Tetragonal TiWRh3Co3 from first principles

The starting structure is that of TaCo3 (Pm-3m), with half of the Co replaced by Rh and Ta replaced by equal parts of Ti and W in one ordered arrangement.

PBE: plane-wave DFT, gave the structure
SevenNet-0: machine-learned potential, relaxed for itself
r2SCAN: meta-GGA DFT, at the PBE geometry

Computing times, on virtual CPUs of a shared Intel Xeon (Granite Rapids) server
Method | k-points | Work | Runs | Total CPU time
PBE | 10×10×5 | 4 cells of 8 atoms, relaxed | 27 | 81 min
r2SCAN | 10×10×5 | 2 cells of 8 atoms, fixed geometry | 11 | 9.1 min
SevenNet-0 | n/a | 4 cells of 8 atoms, relaxed, with phonons and elastic constants | 138 | 0.8 min
This crystal was computed as one of a series. A total includes any relaxation, mostly from another method's geometry, and further runs for band edges, spin states, other properties or references, whose cells and meshes can differ.

The properties listed below are for a state with no moment on Co. The density of states is a broadened average over interpolated bands, and can be 20% or more from the value at the Fermi level itself.

The crystal is tetragonal (P-4m2). Its primitive cell in POSCAR format:
TiWRh3Co3
1.0
3.7115 0 0
0 3.7115 0
0 0 7.5354
Ti Co Rh W
1 3 3 1
Direct
0 0 0.5
0.5 0.5 0
0 0.5 0.2362
0.5 0 0.7638
0.5 0 0.2417
0.5 0.5 0.5
0 0.5 0.7583
0 0 0

At 0 K, SevenNet-0 finds no imaginary vibration in a supercell of 32 atoms.

Property | PBE | SevenNet-0 | r2SCAN
Formation energy (eV/atom) | −0.329 | −0.312 | n/a
Volume per atom (Å³) | 12.97 | 13.21 | n/a
Bulk modulus (GPa) | n/a | 208 | n/a
Density of states at E_F (states/eV per atom) | 0.78 | n/a | 0.63

It has no band gap in PBE, and the states at the Fermi level are mainly Co d and Rh d.